TiCoNiAl (Pmmm)

This crystal was built from TiCoPtAl (Pmmm; itself made from TiCo by substitution) by replacing Pt by Ni.

Structure relaxed by PBE in the program Quantum ESPRESSO. Relaxed separately: the machine-learned potential MACE-MPA-0 and PBEsol (VASP).

Computing times, on virtual CPUs of a shared server
Method | k-points | One run
PBE (Quantum ESPRESSO) | 11×9×9 | 2.5 min on 2 CPUs
PBEsol (VASP) | 11×9×9 | not given
LAK (VASP) | 11×9×9 | not given
MACE-MPA-0 | n/a | under 1 s on 1 CPU
One run is the wall time to compute the 4-atom cell from scratch, at fixed geometry with those k-points, plus any analysis of its bands, orbitals and charges, which differs between methods.

The density of states is a broadened average over interpolated bands, and can be 20% or more from the value at the Fermi level itself. The properties listed below are for a state with no moment on Co or Ni. The Fermi velocity is from interpolated bands, which at times puts it 10 to 20% too low.

The crystal is orthorhombic (Pmmm). Its primitive cell in extended XYZ format, in Å:
4
Lattice="2.875 0 0 0 4.2554 0 0 0 4.1201" pbc="T T T"
Al 0 2.128 2.06
Ti 0 0 0
Co 1.437 0 2.06
Ni 1.437 2.128 0

Property | PBE | MACE-MPA-0 | PBEsol
Formation energy (eV/atom) | −0.496 | −0.521 | −0.540
Volume per atom (Å³) | 12.60 | 12.61 | 12.17
Bulk modulus (GPa) | n/a | 168 | n/a
Density of states at E_F (states/eV per atom) | 0.84 | n/a | 0.78
Highest phonon at Γ (cm⁻¹) | n/a | 332 | n/a
Mean Fermi velocity (10⁵ m/s) | 3.1 | n/a | 3.3

It has no band gap in PBE, and the states at the Fermi level are mainly Co d, Ti d and Ni d.

At 0 K, local-orbital revPBE in the program SIESTA finds no imaginary vibration at the zone centre.